Relaxed structures: GaAlAsSb

Films of GaAlAsSb with (11-20) faces were cut to different thicknesses. Each has the bulk's composition, and bare surfaces. Indices refer to the conventional cell of the ordered crystal (R3m). The in-plane lattice was held at the bulk's, and all atoms relaxed.

The (11-20) surface of GaAlAsSb (R3m), 4.2 Å film, relaxed in PBEsol (VASP):
8
Lattice="7.2403 0 0 -2.4028 6.8131 0 0 0 15.0855" pbc="T T F"
Sb 1.032 4.397 6.097
As 5.833 0.99 6.373
Al -1.053 3.231 7.293
Ga 1.453 6.712 7.284
Ga 2.654 3.305 7.801
Al -2.255 6.637 7.793
As 4.632 4.396 8.712
Sb 2.233 0.991 8.988

The (11-20) surface of GaAlAsSb (R3m), 6.3 Å film, relaxed in PBEsol (VASP):
12
Lattice="7.2403 0 0 -2.4028 6.8131 0 0 0 17.1711" pbc="T T F"
Sb 1.269 4.194 6.142
As 6.041 0.863 6.355
Ga 1.473 6.705 6.881
Al -1.07 3.225 7.012
Al 6.882 0.143 8.586
Sb 2.211 0.987 8.586
Ga 2.254 3.659 8.586
As 4.662 4.411 8.586
Al -1.07 3.225 10.159
Ga 1.473 6.705 10.29
As 6.041 0.863 10.816
Sb 1.269 4.194 11.029

The (11-20) surface of GaAlAsSb (R3m), 8.3 Å film, relaxed in PBEsol (VASP):
16
Lattice="7.2403 0 0 -2.4028 6.8131 0 0 0 19.2566" pbc="T T F"
Sb 1.246 4.215 6.035
As 6.05 0.856 6.412
Ga 1.508 6.649 6.976
Al -0.988 3.203 7.115
Ga 2.37 3.558 8.358
Al 6.993 0.061 8.543
As 4.705 4.36 8.626
Sb 2.287 0.942 8.69
As 5.906 0.954 10.631
Sb 1.086 4.349 10.566
Al 5.792 3.468 10.714
Ga 3.571 0.152 10.898
Al -2.19 6.61 12.142
Ga 2.71 3.242 12.28
As 4.849 4.263 12.845
Sb 2.447 0.808 13.222
